Magnetic moments of Rb2AgFe3F12 (C2/m)

The starting structure is that of Cs2LiV3F12 (R-3m), with V replaced by Fe, Li replaced by Ag, and Cs replaced by Rb.

VASP relaxed the atoms and the lattice in PBE+U, with PBE PAW potentials (F, Fe_pv, Rb_sv, Ag), a 520 eV cutoff, Gaussian smearing of 0.05 eV, U = 5.3 eV on Fe d and 4×4×4 k-points along the computed cell's own vectors. r2SCAN was run once at that geometry, with no U, from the same starting spins. The spins are collinear and spin–orbit coupling is left out, so no moment has an orbital part. An atom's moment is the part within a sphere round it, so the atoms' moments needn't add up to the cell's. In a test, such moments on V to Ni lay typically 0.2 to 0.4 μB from measured ordered moments. In a test, a search of spin orders like the one below ended with antiparallel spins for three in four known antiferromagnets, and with parallel ones for seven in eight ferromagnets.

Computing times, on virtual CPUs of a shared server
Method | k-points | Work | Runs | Total CPU time
PBE+U (VASP) | 4×4×4 | 1 cell of 18 atoms, relaxed | 5 | 3.6 h
r2SCAN (VASP) | 4×4×4 | 1 cell of 18 atoms, fixed geometry | 1 | 2 h
A total includes any relaxation, mostly from another method's geometry, and further runs for band edges, spin states, other properties or references, whose cells and meshes can differ.

The relaxed crystal lies within 0.1 Å of the higher symmetry R-3m. In a test of crystals so near a higher symmetry, about one in twenty had stopped over 1 meV per atom short of its minimum. The PBE+U formation energy is against the pure elements, each relaxed by the same method but with no U on Fe. It includes the fitted corrections of Wang et al. (2021) that the Materials Project uses: −0.462 eV for each F and −2.256 eV for each Fe. In a test on known compounds, such values lay typically 0.05 eV per atom from measured enthalpies, and over 0.18 in one case of ten. It doesn't show whether the crystal is stable against other compounds.

Property | Method and value
Net spin moment of the 18-atom cell | PBE+U gives 5.00 μB, r2SCAN gives 5.00 μB
Formation energy | PBE+U gives −2.635 eV/atom
Volume | PBE+U gives 16.74 Å³ per atom

In PBE+U the state given has antiparallel spins that don't cancel, and a gap at the computed k-points. Its spins started with sizes of 5 μB on Fe. The crystal was first relaxed from a start with parallel spins, and one other pattern of signs was then tried at that geometry. That lay 43 meV per atom of Fe below the first state, so it was relaxed in its turn and is the one given. The first had parallel spins, with a net moment of 15.00 μB for this cell. An order that wasn't tried may lie lower. The relaxation kept the symmetry of the atoms and their starting spins. Any distortions of under 0.02 Å were then averaged out. The crystal started in the space group R-3m and ended in C2/m. That change may belong to this one state at 0 K, and need not be seen in a sample.

The crystal is monoclinic, C2/m (No. 12), with a = 12.862 Å, b = 7.588 Å, c = 7.465 Å, β = 124.2°. These and the sites are of the conventional cell, and the computed one has 18 atoms.

Element | Site | Position | Spin moment in PBE+U (μB) | Spin moment in r2SCAN (μB)
F | 8j | 0.1002, 0.1897, 0.7100 | 0.00 | 0.00
F | 8j | 0.1476, 0.2580, 0.1098 | 0.11 | 0.13
F | 4i | 0.1099, 0, 0.4050 | −0.10 | −0.13
F | 4i | 0.2922, 0, 0.0945 | 0.12 | 0.15
Fe | 4e | 1/4, 1/4, 0 | 4.42 | 4.27
Fe | 2c | 0, 0, 1/2 | −4.40 | −4.24
Rb | 4i | 0.3758, 0, 0.6242 | 0.00 | 0.00
Ag | 2a | 0, 0, 0 | 0.01 | 0.02